Relaxed structures: TiSiO4

Biaxial strain was applied to TiSiO4 in the (001) plane. Positive strain is tensile. Indices refer to the conventional cell of the ordered crystal (P2). The atoms and the rest of the lattice relaxed, so that the only stress is the imposed one.

TiSiO4 (P2), +1.2% biaxial strain in the (001) plane, relaxed in PBE (VASP):
{"group": "P2", "cell": {"a": 5.998, "b": 5.475, "c": 9.323, "beta": 90.21}, "sites": [["O", "2e", 0.1357, 0.3081, 0.1093], ["O", "2e", 0.1719, 0.1841, 0.3831], ["O", "2e", 0.1768, 0.662, 0.9144], ["O", "2e", 0.1817, 0.8099, 0.6111], ["O", "2e", 0.4584, 0.5023, 0.2711], ["O", "2e", 0.4795, 0.0304, 0.196], ["Si", "1a", 0, 0.4869, 0], ["Si", "2e", 0.3123, 0.2555, 0.239], ["Ti", "1b", 0, 0.9981, 0.5], ["Ti", "2e", 0.3565, 0.7552, 0.7671]]}

TiSiO4 (P2), +2.4% biaxial strain in the (001) plane, relaxed in PBE (VASP):
{"group": "P2", "cell": {"a": 6.069, "b": 5.54, "c": 9.213, "beta": 90.11}, "sites": [["O", "2e", 0.1472, 0.3134, 0.1032], ["O", "2e", 0.1661, 0.1879, 0.3793], ["O", "2e", 0.1676, 0.664, 0.9073], ["O", "2e", 0.1885, 0.8166, 0.6058], ["O", "2e", 0.4667, 0.4928, 0.2706], ["O", "2e", 0.4746, 0.0223, 0.1973], ["Si", "1a", 0, 0.4903, 0], ["Si", "2e", 0.3157, 0.2534, 0.2367], ["Ti", "1b", 0, 0.0036, 0.5], ["Ti", "2e", 0.3577, 0.7527, 0.7639]]}

TiSiO4 (P2), +3.6% biaxial strain in the (001) plane, relaxed in PBE (VASP):
{"group": "P2", "cell": {"a": 6.14, "b": 5.605, "c": 9.082, "beta": 90.17}, "sites": [["O", "2e", 0.1496, 0.3153, 0.1025], ["O", "2e", 0.1664, 0.6628, 0.9063], ["O", "2e", 0.1686, 0.1884, 0.3805], ["O", "2e", 0.1888, 0.82, 0.6061], ["O", "2e", 0.47, 0.4899, 0.2695], ["O", "2e", 0.4735, 0.0207, 0.1978], ["Si", "1a", 0, 0.4904, 0], ["Si", "2e", 0.3188, 0.2529, 0.2365], ["Ti", "1b", 0, 0.0056, 0.5], ["Ti", "2e", 0.3595, 0.7519, 0.7641]]}

TiSiO4 (P2), +3.6% biaxial strain in the (001) plane, other dimensions held, relaxed in PBE (VASP):
{"group": "P2", "cell": {"a": 6.14, "b": 5.605, "c": 9.391, "beta": 90.26}, "sites": [["O", "2e", 0.1499, 0.6835, 0.8971], ["O", "2e", 0.1644, 0.8138, 0.6237], ["O", "2e", 0.1652, 0.3421, 0.0959], ["O", "2e", 0.1877, 0.1739, 0.3914], ["O", "2e", 0.4678, 0.509, 0.7329], ["O", "2e", 0.4732, 0.9801, 0.7996], ["Si", "1a", 0, 0.512, 0], ["Si", "2e", 0.3153, 0.747, 0.7646], ["Ti", "1b", 0, 0.9932, 0.5], ["Ti", "2e", 0.3564, 0.248, 0.2367]]}
